Computed properties of HfIrRh2 (P4/mmm)

The starting structure is a calculated one from the Alexandria database (agm002379634).

r2SCAN: meta-GGA DFT (our DFT code), gave the structure
PBEsol: plane-wave DFT (our DFT code), relaxed for itself

Computing times, on virtual CPUs of a shared AMD EPYC server
Method | k-points | One run
r2SCAN (our DFT code) | 10×10×10 | 37 s on 1 CPU
PBEsol (our DFT code) | 10×10×10 | 32 s on 1 CPU
rSCAN (GPAW) | 10×10×10 | not given
HSE06 (our DFT code) | 8×8×8 | 36 s on 4 CPUs
One run is the wall time to compute the 4-atom cell from scratch, at fixed geometry with those k-points, plus any analysis of its bands, orbitals and charges, which differs between methods.

The plasma energy is the unscreened one, from the bands' slopes on the Fermi surface, which was sampled on a fine grid of its own, and not on the k-mesh. It is not the plasmon's energy, which is shifted by transitions between bands. Among metals that have been measured, Drude fits to optical data mostly come within 10% of such values for simple and noble metals. They are up to about 40% lower for transition metals and their compounds, and lower still for strongly correlated ones. The mean over directions is a root mean square. Spin-orbit coupling can matter with Hf and Ir: in tests on metals with 5d elements, it lowered the plasma energy by 5% typically and 17% at most. The resistivity is only the part that phonons cause in a perfect, ordered crystal, by the Boltzmann equation with harmonic phonons and no thermal expansion. In tests, half of 74 compounds measured 1.1 to 2 times r2SCAN's value, or 1.2 to 2.1 times PBEsol's, in part from their defects. A quarter measured more, carbides often several times as much, and a few about a third less than was computed. Spin-orbit coupling is left out, and can matter with Hf or Ir: in tests with Ta, W, Re, Ir and Pt, leaving it out put the resistivity 4 to 36% low. The mean over directions is the inverse of the mean conductivity, and is near a polycrystal's value.

data_HfIrRh2
_symmetry_space_group_name_H-M 'P4/mmm'
_symmetry_Int_Tables_number 123
_cell_length_a 3.924
_cell_length_b 3.924
_cell_length_c 3.926
_cell_angle_alpha 90
_cell_angle_beta 90
_cell_angle_gamma 90
loop_
_atom_site_label
_atom_site_fract_x
_atom_site_fract_y
_atom_site_fract_z
Rh1 0 0.5 0.5
Hf1 0 0 0
Ir1 0.5 0.5 0

Formation energy (eV/atom): r2SCAN gives −0.802, PBEsol gives −0.746
Volume per atom (Å³): r2SCAN gives 15.11, PBEsol gives 14.88
Resistivity from phonons at 300 K (mean over directions), in μΩ cm: r2SCAN gives 10.1, PBEsol gives 10.0
Drude plasma energy (mean over directions), in eV: r2SCAN gives 6.19, PBEsol gives 6.17

It has no band gap in r2SCAN, and the states at the Fermi level are mainly Rh d and Ir d. It has none in HSE06 either.

At 0 K, r2SCAN finds no imaginary vibration in a supercell of 108 atoms.